Relaxed structures: Ge3Si5

In Ge3Si5, a fraction x of the Ge atoms was replaced by C. Every composition used one cell of 8 atoms with 3 of these sites, and the atoms and the lattice relaxed.

Ge3Si5 (I-42m), relaxed in HSE06 (our DFT code):
{"group": "I-42m", "cell": {"a": 5.522, "c": 11.044}, "sites": [["Ge", "2b", 0, 0, 0.5], ["Ge", "4d", 0, 0.5, 0.25], ["Si", "2a", 0, 0, 0], ["Si", "8i", 0.2464, 0.2464, 0.1237]]}

Ge3Si5 (I-42m), relaxed in LDA (GPAW):
{"group": "I-42m", "cell": {"a": 5.485, "c": 10.969}, "sites": [["Ge", "2b", 0, 0, 0.5], ["Ge", "4d", 0, 0.5, 0.25], ["Si", "2a", 0, 0, 0], ["Si", "8i", 0.2464, 0.2464, 0.1237]]}

Ge3Si5 (I-42m), relaxed in SCAN+rVV10 (VASP):
{"group": "I-42m", "cell": {"a": 5.492, "c": 10.985}, "sites": [["Ge", "2b", 0, 0, 0.5], ["Ge", "4d", 0, 0.5, 0.25], ["Si", "2a", 0, 0, 0], ["Si", "8i", 0.2466, 0.2466, 0.1238]]}

Ge3Si5 (I-42m), relaxed in HISS (our DFT code):
{"group": "I-42m", "cell": {"a": 5.495, "c": 10.991}, "sites": [["Ge", "2b", 0, 0, 0.5], ["Ge", "4d", 0, 0.5, 0.25], ["Si", "2a", 0, 0, 0], ["Si", "8i", 0.2468, 0.2468, 0.1238]]}

Ge2CSi5 (I-4), relaxed in HSE06 (our DFT code):
{"group": "I-4", "cell": {"a": 5.223, "c": 10.309}, "sites": [["C", "2d", 0, 0.5, 0.75], ["Ge", "2b", 0, 0, 0.5], ["Ge", "2c", 0, 0.5, 0.25], ["Si", "2a", 0, 0, 0], ["Si", "8g", 0.2063, 0.7129, 0.8634]]}

Ge2CSi5 (I-4), relaxed in LDA (GPAW):
{"group": "I-4", "cell": {"a": 5.194, "c": 10.245}, "sites": [["C", "2d", 0, 0.5, 0.75], ["Ge", "2b", 0, 0, 0.5], ["Ge", "2c", 0, 0.5, 0.25], ["Si", "2a", 0, 0, 0], ["Si", "8g", 0.2059, 0.7129, 0.8634]]}

Ge2CSi5 (I-4), relaxed in SCAN+rVV10 (VASP):
{"group": "I-4", "cell": {"a": 5.206, "c": 10.285}, "sites": [["C", "2d", 0, 0.5, 0.75], ["Ge", "2b", 0, 0, 0.5], ["Ge", "2c", 0, 0.5, 0.25], ["Si", "2a", 0, 0, 0], ["Si", "8g", 0.2074, 0.7137, 0.8636]]}

Ge2CSi5 (I-4), relaxed in HISS (our DFT code):
{"group": "I-4", "cell": {"a": 5.197, "c": 10.274}, "sites": [["C", "2d", 0, 0.5, 0.75], ["Ge", "2b", 0, 0, 0.5], ["Ge", "2c", 0, 0.5, 0.25], ["Si", "2a", 0, 0, 0], ["Si", "8g", 0.207, 0.7131, 0.8633]]}

GeC2Si5 (I-4), relaxed in HSE06 (our DFT code):
{"group": "I-4", "cell": {"a": 4.946, "c": 9.572}, "sites": [["C", "2b", 0, 0, 0.5], ["C", "2d", 0, 0.5, 0.75], ["Ge", "2c", 0, 0.5, 0.25], ["Si", "2a", 0, 0, 0], ["Si", "8g", 0.1808, 0.2534, 0.6238]]}

GeC2Si5 (I-4), relaxed in PBEsol (our DFT code):
{"group": "I-4", "cell": {"a": 4.946, "c": 9.56}, "sites": [["C", "2b", 0, 0, 0.5], ["C", "2d", 0, 0.5, 0.75], ["Ge", "2c", 0, 0.5, 0.25], ["Si", "2a", 0, 0, 0], ["Si", "8g", 0.1797, 0.2535, 0.6237]]}

GeC2Si5 (I-4), relaxed in r2SCAN (our DFT code):
{"group": "I-4", "cell": {"a": 4.951, "c": 9.609}, "sites": [["C", "2b", 0, 0, 0.5], ["C", "2d", 0, 0.5, 0.75], ["Ge", "2c", 0, 0.5, 0.25], ["Si", "2a", 0, 0, 0], ["Si", "8g", 0.1823, 0.2532, 0.6239]]}

GeC2Si5 (I-4), relaxed in HISS (our DFT code):
{"group": "I-4", "cell": {"a": 4.922, "c": 9.545}, "sites": [["C", "2b", 0, 0, 0.5], ["C", "2d", 0, 0.5, 0.75], ["Ge", "2c", 0, 0.5, 0.25], ["Si", "2a", 0, 0, 0], ["Si", "8g", 0.1815, 0.2531, 0.6239]]}

GeC2Si5 (I-4), relaxed in LDA (CP2K):
{"group": "I-4", "cell": {"a": 4.902, "c": 9.495}, "sites": [["C", "2b", 0, 0, 0.5], ["C", "2d", 0, 0.5, 0.75], ["Ge", "2c", 0, 0.5, 0.25], ["Si", "2a", 0, 0, 0], ["Si", "8g", 0.181, 0.2532, 0.6238]]}

C3Si5 (I-42m), relaxed in HSE06 (our DFT code):
{"group": "I-42m", "cell": {"a": 4.639, "c": 9.181}, "sites": [["C", "2b", 0, 0, 0.5], ["C", "4d", 0, 0.5, 0.25], ["Si", "2a", 0, 0, 0], ["Si", "8i", 0.2205, 0.2205, 0.6357]]}

C3Si5 (I-42m), relaxed in HISS (our DFT code):
{"group": "I-42m", "cell": {"a": 4.618, "c": 9.149}, "sites": [["C", "2b", 0, 0, 0.5], ["C", "4d", 0, 0.5, 0.25], ["Si", "2a", 0, 0, 0], ["Si", "8i", 0.2208, 0.2208, 0.6356]]}
